Crystal record: MgPbZnS3 (Imm2)

The starting structure is that of PbS (Fm-3m), with 1/3 of the Pb replaced by Zn and 1/3 of the Pb replaced by Mg in one ordered arrangement.

How was it computed?
PBE: plane-wave DFT (Quantum ESPRESSO), gave the structure
PBE0@PBE: hybrid DFT (GPAW), at the PBE geometry
MACE-MPA-0+D3(BJ): machine-learned potential, relaxed for itself

Computing times, on virtual CPUs of a shared server
Method | k-points | One run
PBE (Quantum ESPRESSO) | 7×7×7 | not given
GLLB-SC (GPAW) | 7×7×7 | 4.7 min on 2 CPUs
PBE0@PBE (GPAW) | 4×4×4 | 12 min on 2 CPUs
MACE-MPA-0+D3(BJ) | n/a | under 1 s on 1 CPU
One run is the wall time to compute the 6-atom cell from scratch, at fixed geometry with those k-points, plus any analysis of its bands, orbitals and charges, which differs between methods.

A machine-learned potential finds that this structure, once disturbed, distorts and gains at least 70 meV per atom. The PBE0@PBE k-mesh misses a band edge, which was reached by a step of 0.23 eV along the PBE bands. Spin-orbit coupling is left out of the properties listed below, though the crystal holds Pb. The formation energy's elemental references include the S8 molecule. In PBE, the conduction edge lies off the points of symmetry and was only roughly located, which at times puts the electron mass 10% or more off.

Where are the atoms?
data_MgPbZnS3
_symmetry_space_group_name_H-M 'Imm2'
_symmetry_Int_Tables_number 44
_cell_length_a 3.787
_cell_length_b 5.695
_cell_length_c 11.586
_cell_angle_alpha 90
_cell_angle_beta 90
_cell_angle_gamma 90
loop_
_atom_site_label
_atom_site_fract_x
_atom_site_fract_y
_atom_site_fract_z
Mg1 0 0 0.0019
S1 0.5 0 0.4703
S2 0.5 0 0.1654
S3 0 0.5 0.3525
Zn1 0 0 0.3399
Pb1 0 0 0.6701

What does the calculation predict?
Property | Method and value
Band gap (eV) | PBE gives 0.70, PBE0@PBE gives 1.96
Formation energy (eV/atom) | PBE gives −0.742, MACE-MPA-0+D3(BJ) gives −0.847
Volume per atom (Å³) | PBE gives 20.82, MACE-MPA-0+D3(BJ) gives 19.87
Harmonic-mean electron mass (m_e) | PBE gives 0.337

In PBE the gap is indirect; the valence edge is mainly S p and Pb s.

What is known of its stability?
At 0 K, MACE-MPA-0+D3(BJ) finds it unstable, with imaginary vibration at the zone centre (down to 124i cm⁻¹).